Relaxed structures: Ti2Ru3Ni2Al3

In Ti2Ru3Ni2Al3, every Ru atom was replaced by Co or Ir. Each began in the structure of Ti2Ru3Ni2Al3, and the atoms and the lattice relaxed within its symmetry.

Ti2Ru3Ni2Al3 (P4mm), relaxed in PBEsol (VASP):
{"group": "P4mm", "cell": {"a": 3.013, "c": 14.438}, "sites": [["Al", "1a", 0, 0, 0.2056], ["Al", "1a", 0, 0, 0.3994], ["Al", "1a", 0, 0, 0.591], ["Ni", "1b", 0.5, 0.5, 0.1051], ["Ni", "1b", 0.5, 0.5, 0.4972], ["Ru", "1b", 0.5, 0.5, 0.3024], ["Ru", "1b", 0.5, 0.5, 0.6939], ["Ru", "1b", 0.5, 0.5, 0.9051], ["Ti", "1a", 0, 0, 0.0066], ["Ti", "1a", 0, 0, 0.7936]]}

Ti2Co3Ni2Al3 (P4mm), spin-polarized, relaxed in PBEsol (VASP):
{"group": "P4mm", "cell": {"a": 2.843, "c": 14.839}, "sites": [["Al", "1a", 0, 0, 0.2098], ["Al", "1a", 0, 0, 0.4005], ["Al", "1a", 0, 0, 0.5948], ["Co", "1b", 0.5, 0.5, 0.3067], ["Co", "1b", 0.5, 0.5, 0.6925], ["Co", "1b", 0.5, 0.5, 0.8918], ["Ni", "1b", 0.5, 0.5, 0.1128], ["Ni", "1b", 0.5, 0.5, 0.4978], ["Ti", "1a", 0, 0, 0.001], ["Ti", "1a", 0, 0, 0.7922]]}

Ti2Ir3Ni2Al3 (P4mm), relaxed in PBEsol (VASP):
{"group": "P4mm", "cell": {"a": 2.907, "c": 15.7}, "sites": [["Al", "1a", 0, 0, 0.2048], ["Al", "1a", 0, 0, 0.404], ["Al", "1a", 0, 0, 0.5841], ["Ir", "1b", 0.5, 0.5, 0.3056], ["Ir", "1b", 0.5, 0.5, 0.6841], ["Ir", "1b", 0.5, 0.5, 0.903], ["Ni", "1b", 0.5, 0.5, 0.1157], ["Ni", "1b", 0.5, 0.5, 0.4934], ["Ti", "1a", 0, 0, 0.0121], ["Ti", "1a", 0, 0, 0.7933]]}

Ti2Co3Ni2Al3 (P4mm), held on the lattice of Ti2Ru3Ni2Al3, spin-polarized, relaxed in r2SCAN (VASP):
{"group": "P4mm", "cell": {"a": 3.027, "c": 14.494}, "sites": [["Al", "1a", 0, 0, 0.2086], ["Al", "1a", 0, 0, 0.3975], ["Al", "1a", 0, 0, 0.5942], ["Co", "1b", 0.5, 0.5, 0.3028], ["Co", "1b", 0.5, 0.5, 0.6935], ["Co", "1b", 0.5, 0.5, 0.9024], ["Ni", "1b", 0.5, 0.5, 0.1068], ["Ni", "1b", 0.5, 0.5, 0.4959], ["Ti", "1a", 0, 0, 0.0047], ["Ti", "1a", 0, 0, 0.7936]]}

Ti2Co3Ni2Al3 (P4mm), held on the lattice of Ti2Ru3Ni2Al3, spin-polarized, relaxed in PBEsol (VASP):
{"group": "P4mm", "cell": {"a": 3.013, "c": 14.438}, "sites": [["Al", "1a", 0, 0, 0.2069], ["Al", "1a", 0, 0, 0.3985], ["Al", "1a", 0, 0, 0.5952], ["Co", "1b", 0.5, 0.5, 0.3034], ["Co", "1b", 0.5, 0.5, 0.6956], ["Co", "1b", 0.5, 0.5, 0.9005], ["Ni", "1b", 0.5, 0.5, 0.1056], ["Ni", "1b", 0.5, 0.5, 0.4977], ["Ti", "1a", 0, 0, 0.0028], ["Ti", "1a", 0, 0, 0.7938]]}
